Relaxed structures: MnHg2S3

In MnHg2S3, one S atom in 12 (next to 2 Hg and 2 Mn) was replaced by P, As or Se. All runs used one cell of 24 atoms, in which the atoms and the lattice relaxed.

P substituting for S (next to 2 Hg and 2 Mn) in MnHg2S3 (I-4m2), 1 in 12, spin-polarized, relaxed in PBEsol:
24
Lattice="0.0034 8.0506 -0.0102 8.169 0.0035 0.0019 -2.0433 2.0224 -8.3881" pbc="T T T"
Mn 4.072 4.058 -8.319
Mn 4.085 8.045 -8.313
P -0.002 6.039 -7.489
S 0.001 2.032 -7.219
S 4.082 2.032 -7.15
S 4.09 6.049 -7.14
Hg 1.837 6.035 -5.884
Hg 6.34 6.013 -5.867
Hg 2.044 2.02 -5.619
Hg 6.122 2.018 -5.626
S 2.033 4.092 -4.176
S 6.134 4.08 -4.163
S 2.04 7.996 -4.195
S 6.143 7.995 -4.191
Hg 0.007 4.028 -2.679
Hg 4.075 4.053 -2.703
Hg 4.093 8.044 -2.727
Hg 0.008 8.066 -2.702
S -0.003 2.014 -1.096
S 4.083 2.016 -1.126
S -0.008 6.055 -1.102
S 4.095 6.055 -1.104
Mn 2.05 1.942 -0.083
Mn 2.042 6.115 -0.079

As substituting for S (next to 2 Hg and 2 Mn) in MnHg2S3 (I-4m2), 1 in 12, spin-polarized, relaxed in PBEsol:
24
Lattice="0.0051 8.0753 -0.012 8.1854 0.0051 0.0026 -2.0477 2.03 -8.4423" pbc="T T T"
Mn 4.088 4.072 -8.365
Mn 4.098 8.078 -8.368
As -0.001 6.061 -7.551
S 0.001 2.039 -7.235
S 4.09 2.041 -7.194
S 4.098 6.074 -7.204
Hg 1.891 6.058 -5.863
Hg 6.3 6.019 -5.85
Hg 2.058 2.031 -5.654
Hg 6.124 2.022 -5.662
S 2.045 4.091 -4.182
S 6.138 4.071 -4.173
S 2.054 8.042 -4.207
S 6.147 8.033 -4.213
Hg 0.006 4.04 -2.7
Hg 4.083 4.056 -2.704
Hg 0.002 8.093 -2.738
Hg 4.107 8.082 -2.736
S -0.017 2.016 -1.121
S 4.108 2.02 -1.125
S -0.021 6.08 -1.135
S 4.121 6.079 -1.127
Mn 2.051 1.863 -0.15
Mn 2.048 6.222 -0.158

Se substituting for S (next to 2 Hg and 2 Mn) in MnHg2S3 (I-4m2), 1 in 12, spin-polarized, relaxed in PBEsol:
24
Lattice="0.0002 8.091 -0.0003 8.0918 0.0002 0.0002 -2.0231 2.0231 -8.6301" pbc="T T T"
Mn 4.054 4.049 -8.621
Mn 4.052 8.09 -8.621
Se 0.001 6.068 -7.456
S 0.002 2.024 -7.359
S 4.044 2.025 -7.411
S 4.044 6.069 -7.415
Hg 2.049 2.023 -5.832
Hg 6.043 2.043 -5.841
Hg 6.037 6.044 -5.827
Hg 2.053 6.068 -5.817
S 2.037 4.04 -4.29
S 6.055 4.039 -4.284
S 2.038 8.097 -4.297
S 6.056 8.095 -4.331
Hg 0.007 4.047 -2.773
Hg -0.019 8.091 -2.813
Hg 4.068 8.097 -2.776
Hg 4.039 4.041 -2.736
S -0.018 2.009 -1.24
S 4.063 2.009 -1.21
S -0.018 6.083 -1.24
S 4.063 6.083 -1.219
Mn 2.015 1.903 -0.077
Mn 2.016 6.189 -0.076
